Relaxed structures: NiCu2

In NiCu2, every Cu atom was replaced by Ti, V or W. Each began in the structure of NiCu2, and the atoms and the lattice relaxed within its symmetry.

NiCu2 (Fm-3m), relaxed in AM05 (SIESTA):
{"group": "Fm-3m", "cell": {"a": 5.384}, "sites": [["Cu", "8c", 0.25, 0.25, 0.25], ["Ni", "4a", 0, 0, 0]]}

NiTi2 (Fm-3m), unstable to distortion according to a learned potential, relaxed in AM05 (SIESTA):
{"group": "Fm-3m", "cell": {"a": 5.756}, "sites": [["Ni", "4a", 0, 0, 0], ["Ti", "8c", 0.25, 0.25, 0.25]]}

NiV2 (Fm-3m), unstable to distortion according to a learned potential, relaxed in PBE (GPAW):
{"group": "Fm-3m", "cell": {"a": 5.593}, "sites": [["Ni", "4a", 0, 0, 0], ["V", "8c", 0.25, 0.25, 0.25]]}

NiV2 (Fm-3m), unstable to distortion according to a learned potential, relaxed in AM05 (SIESTA):
{"group": "Fm-3m", "cell": {"a": 5.508}, "sites": [["Ni", "4a", 0, 0, 0], ["V", "8c", 0.25, 0.25, 0.25]]}

NiW2 (Fm-3m), unstable to distortion according to a learned potential, relaxed in AM05 (SIESTA):
{"group": "Fm-3m", "cell": {"a": 5.702}, "sites": [["Ni", "4a", 0, 0, 0], ["W", "8c", 0.25, 0.25, 0.25]]}

NiW2 (Fm-3m), held on the lattice of NiCu2, spin-polarized, relaxed in PBEsol (VASP):
{"group": "Fm-3m", "cell": {"a": 5.393}, "sites": [["Ni", "4a", 0, 0, 0], ["W", "8c", 0.25, 0.25, 0.25]]}

NiW2 (Fm-3m), held on the lattice of NiCu2, spin-polarized, relaxed in AM05 (SIESTA):
{"group": "Fm-3m", "cell": {"a": 5.383}, "sites": [["Ni", "4a", 0, 0, 0], ["W", "8c", 0.25, 0.25, 0.25]]}
